Relaxed structures: GeSc2Te4

In GeSc2Te4, a fraction x of the Sc atoms was replaced by Bi. Every composition used one cell of 7 atoms with 2 of these sites, and the atoms and the lattice relaxed.

GeSc2Te4 (I-4m2), relaxed in vdW-DF3-opt1 (Quantum ESPRESSO):
{"group": "I-4m2", "cell": {"a": 5.853, "c": 11.582}, "sites": [["Ge", "2a", 0, 0, 0], ["Sc", "2b", 0, 0, 0.5], ["Sc", "2d", 0, 0.5, 0.75], ["Te", "4e", 0, 0, 0.2534], ["Te", "4f", 0, 0.5, 0.0015]]}

GeScBiTe4 (I-4m2), unstable to distortion according to a learned potential, relaxed in LDA (VASP):
{"group": "I-4m2", "cell": {"a": 5.961, "c": 11.862}, "sites": [["Bi", "2b", 0, 0, 0.5], ["Ge", "2a", 0, 0, 0], ["Sc", "2d", 0, 0.5, 0.75], ["Te", "4e", 0, 0, 0.2412], ["Te", "4f", 0, 0.5, 0.5062]]}

GeScBiTe4 (I-4m2), unstable to distortion according to a learned potential, relaxed in vdW-DF3-opt1 (Quantum ESPRESSO):
{"group": "I-4m2", "cell": {"a": 6.024, "c": 11.988}, "sites": [["Bi", "2b", 0, 0, 0.5], ["Ge", "2a", 0, 0, 0], ["Sc", "2d", 0, 0.5, 0.75], ["Te", "4e", 0, 0, 0.2418], ["Te", "4f", 0, 0.5, 0.5062]]}

GeBi2Te4 (I-4m2), unstable to distortion according to a learned potential, relaxed in vdW-DF3-opt1 (Quantum ESPRESSO):
{"group": "I-4m2", "cell": {"a": 6.167, "c": 12.1}, "sites": [["Bi", "2b", 0, 0, 0.5], ["Bi", "2d", 0, 0.5, 0.75], ["Ge", "2a", 0, 0, 0], ["Te", "4e", 0, 0, 0.2423], ["Te", "4f", 0, 0.5, 0.0098]]}
